Crystal record: Mg2Cd2Zn2Te5S (C2)

Mg2Cd2Zn2Te5S was modelled from MgCdZnS3 (Imm2; itself made from ZnS by substitution) by replacing 83.3% of the S by Se in an ordered pattern, then replacing Se by Te.

r2SCAN: meta-GGA DFT (our DFT code), gave the structure
HSE06: hybrid DFT (our DFT code), at the r2SCAN geometry
PBEsol: plane-wave DFT (our DFT code), relaxed for itself

Computing times, on virtual CPUs of a shared AMD EPYC server
Method | k-points | One run
r2SCAN (our DFT code) | 4×4×4 | 2.4 min on 1 CPU
PBEsol (our DFT code) | 4×4×4 | 98 s on 1 CPU
r2SCAN+D4 (our DFT code) | 4×4×4 | 62 s on 1 CPU
TASK (GPAW) | 4×4×4 | not given
DD-r2SCANH (our DFT code) | 2×2×2 | 42 s on 2 CPUs
HSE06 (our DFT code) | 2×2×2 | 58 s on 1 CPU
One run is the wall time to compute the 12-atom cell from scratch, at fixed geometry with those k-points, plus any analysis of its bands, orbitals and charges, which differs between methods. One run of DD-r2SCANH (our DFT code) leaves out the run for its permittivity.

Spin-orbit coupling is left out of the properties listed below, though the crystal holds Te. The formation energy's elemental references include the S8 molecule.

Property | r2SCAN | HSE06 | PBEsol
Band gap (eV) | 1.64 | 2.03 | 1.09
Formation energy (eV/atom) | −0.775 | n/a | −0.584
Volume per atom (Å³) | 30.50 | n/a | 29.82
Mean static permittivity | 9.6 | n/a | n/a
Bulk modulus (GPa) | n/a | n/a | 45

In r2SCAN the gap is direct; the valence edge is mainly Te p; the conduction edge is mainly Zn s, Te s and Cd s.

At 0 K, r2SCAN finds no imaginary vibration at the zone centre.

The crystal is monoclinic (C2). Its primitive cell in extended XYZ format, in Å:
12
Lattice="4.4006 4.428 0 4.3968 -4.4243 0 -2.2003 -2.214 -9.3993" pbc="T T T"
Mg 6.577 -2.011 -3.362
Mg 2.219 -2.411 -3.362
Te 2.199 0.001 -4.764
Te -0.001 -2.213 -7.562
Te 4.398 -2.211 -7.621
Te 4.4 2.215 -1.715
Te 4.398 -2.211 -1.645
S 2.197 -4.425 -4.826
Zn 4.538 -0.014 -6.122
Zn 4.257 -4.408 -6.122
Cd 2.244 2.171 -9.348
Cd 2.155 -2.169 -9.348